Relaxed structures: ScPb2TaO6

In ScPb2TaO6, every Ta atom was replaced by Nb or Bi. Each began in the structure of ScPb2TaO6, and the atoms and the lattice relaxed within its symmetry.

ScPb2TaO6 (Amm2), relaxed in TPSS (VASP):
{"group": "Amm2", "cell": {"a": 8.138, "b": 5.793, "c": 5.868}, "sites": [["O", "4c", 0.2613, 0, 0.5556], ["O", "4d", 0, 0.2316, 0.7939], ["O", "4e", 0.5, 0.2482, 0.7875], ["Pb", "4c", 0.2227, 0, 0.9643], ["Sc", "2a", 0, 0, 0.5134], ["Ta", "2b", 0.5, 0, 0.498]]}

ScPb2TaO6 (Amm2), relaxed in vdW-DF (SIESTA):
{"group": "Amm2", "cell": {"a": 8.273, "b": 5.911, "c": 5.999}, "sites": [["O", "4c", 0.2639, 0, 0.5526], ["O", "4d", 0, 0.2374, 0.7923], ["O", "4e", 0.5, 0.2467, 0.2879], ["Pb", "4c", 0.2243, 0, 0.9707], ["Sc", "2a", 0, 0, 0.5149], ["Ta", "2b", 0.5, 0, 0.492]]}

ScPb2NbO6 (Amm2), relaxed in TPSS (VASP):
{"group": "Amm2", "cell": {"a": 8.126, "b": 5.831, "c": 5.935}, "sites": [["Nb", "2b", 0.5, 0, 0.4917], ["O", "4c", 0.2602, 0, 0.5591], ["O", "4d", 0, 0.2311, 0.7961], ["O", "4e", 0.5, 0.2475, 0.7895], ["Pb", "4c", 0.2227, 0, 0.9596], ["Sc", "2a", 0, 0, 0.5136]]}

ScPb2NbO6 (Amm2), relaxed in vdW-DF (SIESTA):
{"group": "Amm2", "cell": {"a": 8.223, "b": 5.954, "c": 6.069}, "sites": [["Nb", "2b", 0.5, 0, 0.485], ["O", "4c", 0.2638, 0, 0.5557], ["O", "4d", 0, 0.2369, 0.7954], ["O", "4e", 0.5, 0.2453, 0.2897], ["Pb", "4c", 0.2251, 0, 0.9664], ["Sc", "2a", 0, 0, 0.5148]]}

ScPb2BiO6 (Amm2), unstable to distortion according to a learned potential, relaxed in TPSS (VASP):
{"group": "Amm2", "cell": {"a": 8.329, "b": 5.949, "c": 5.999}, "sites": [["Bi", "2b", 0.5, 0, 0.5163], ["O", "4c", 0.2498, 0, 0.5531], ["O", "4d", 0, 0.2295, 0.7888], ["O", "4e", 0.5, 0.2207, 0.8053], ["Pb", "4c", 0.2165, 0, 0.9511], ["Sc", "2a", 0, 0, 0.5013]]}

ScPb2BiO6 (Amm2), unstable to distortion according to a learned potential, relaxed in vdW-DF (SIESTA):
{"group": "Amm2", "cell": {"a": 8.582, "b": 6.12, "c": 6.187}, "sites": [["Bi", "2b", 0.5, 0, 0.5097], ["O", "4c", 0.246, 0, 0.5512], ["O", "4d", 0, 0.2346, 0.7906], ["O", "4e", 0.5, 0.2141, 0.8095], ["Pb", "4c", 0.218, 0, 0.9505], ["Sc", "2a", 0, 0, 0.5008]]}

ScPb2BiO6 (Amm2), held on the lattice of ScPb2TaO6, relaxed in r2SCAN (VASP):
{"group": "Amm2", "cell": {"a": 8.121, "b": 5.808, "c": 5.888}, "sites": [["Bi", "2b", 0.5, 0, 0.5151], ["O", "4c", 0.2517, 0, 0.5507], ["O", "4d", 0, 0.2313, 0.7889], ["O", "4e", 0.5, 0.2301, 0.7939], ["Pb", "4c", 0.2193, 0, 0.9636], ["Sc", "2a", 0, 0, 0.5047]]}

ScPb2BiO6 (Amm2), held on the lattice of ScPb2TaO6, relaxed in PBEsol (VASP):
{"group": "Amm2", "cell": {"a": 8.1, "b": 5.765, "c": 5.839}, "sites": [["Bi", "2b", 0.5, 0, 0.5141], ["O", "4c", 0.2504, 0, 0.5493], ["O", "4d", 0, 0.2318, 0.7856], ["O", "4e", 0.5, 0.2245, 0.7984], ["Pb", "4c", 0.2184, 0, 0.9653], ["Sc", "2a", 0, 0, 0.5026]]}

ScPb2BiO6 (Amm2), held on the lattice of ScPb2TaO6, relaxed in TPSS (VASP):
{"group": "Amm2", "cell": {"a": 8.138, "b": 5.793, "c": 5.868}, "sites": [["Bi", "2b", 0.5, 0, 0.5134], ["O", "4c", 0.2499, 0, 0.5505], ["O", "4d", 0, 0.2314, 0.7837], ["O", "4e", 0.5, 0.2209, 0.8013], ["Pb", "4c", 0.218, 0, 0.9639], ["Sc", "2a", 0, 0, 0.5018]]}

ScPb2BiO6 (Amm2), held on the lattice of ScPb2TaO6, relaxed in vdW-DF (SIESTA):
{"group": "Amm2", "cell": {"a": 8.273, "b": 5.911, "c": 5.999}, "sites": [["Bi", "2b", 0.5, 0, 0.507], ["O", "4c", 0.2477, 0, 0.5467], ["O", "4d", 0, 0.2369, 0.7813], ["O", "4e", 0.5, 0.2145, 0.8048], ["Pb", "4c", 0.2186, 0, 0.9696], ["Sc", "2a", 0, 0, 0.5023]]}
